Relaxed structures: Ga3NAs2

A uniaxial stress strained Ga3NAs2 along [0001]. Positive strain is tensile. Indices refer to the conventional cell of the ordered crystal (P3m1). The atoms and the rest of the lattice relaxed, so that the only stress is the imposed one.

Ga3NAs2 (P3m1), -1% uniaxial strain along [0001], relaxed in PBE (VASP):
{"group": "P3m1", "cell": {"a": 3.817, "c": 9.287}, "sites": [["As", "1b", "1/3", "2/3", 0.9307], ["As", "1c", "2/3", "1/3", 0.567], ["Ga", "1a", 0, 0, 0.0365], ["Ga", "1b", "1/3", "2/3", 0.6678], ["Ga", "1c", "2/3", "1/3", 0.301], ["N", "1a", 0, 0, 0.247]]}

Ga3NAs2 (P3m1), -0.5% uniaxial strain along [0001], relaxed in PBE (VASP):
{"group": "P3m1", "cell": {"a": 3.812, "c": 9.334}, "sites": [["As", "1b", "1/3", "2/3", 0.9305], ["As", "1c", "2/3", "1/3", 0.5668], ["Ga", "1a", 0, 0, 0.0369], ["Ga", "1b", "1/3", "2/3", 0.6682], ["Ga", "1c", "2/3", "1/3", 0.3011], ["N", "1a", 0, 0, 0.2466]]}

Ga3NAs2 (P3m1), +0.5% uniaxial strain along [0001], relaxed in PBE (VASP):
{"group": "P3m1", "cell": {"a": 3.803, "c": 9.428}, "sites": [["As", "1b", "1/3", "2/3", 0.9302], ["As", "1c", "2/3", "1/3", 0.5663], ["Ga", "1a", 0, 0, 0.0375], ["Ga", "1b", "1/3", "2/3", 0.6689], ["Ga", "1c", "2/3", "1/3", 0.3012], ["N", "1a", 0, 0, 0.2459]]}

Ga3NAs2 (P3m1), +1% uniaxial strain along [0001], relaxed in PBE (VASP):
{"group": "P3m1", "cell": {"a": 3.799, "c": 9.475}, "sites": [["As", "1b", "1/3", "2/3", 0.93], ["As", "1c", "2/3", "1/3", 0.5661], ["Ga", "1a", 0, 0, 0.0378], ["Ga", "1b", "1/3", "2/3", 0.6692], ["Ga", "1c", "2/3", "1/3", 0.3013], ["N", "1a", 0, 0, 0.2455]]}

Ga3NAs2 (P3m1), +1% uniaxial strain along [0001], other dimensions held, relaxed in PBE (VASP):
{"group": "P3m1", "cell": {"a": 3.808, "c": 9.475}, "sites": [["As", "1b", "1/3", "2/3", 0.9301], ["As", "1c", "2/3", "1/3", 0.5664], ["Ga", "1a", 0, 0, 0.0377], ["Ga", "1b", "1/3", "2/3", 0.6691], ["Ga", "1c", "2/3", "1/3", 0.3013], ["N", "1a", 0, 0, 0.2454]]}
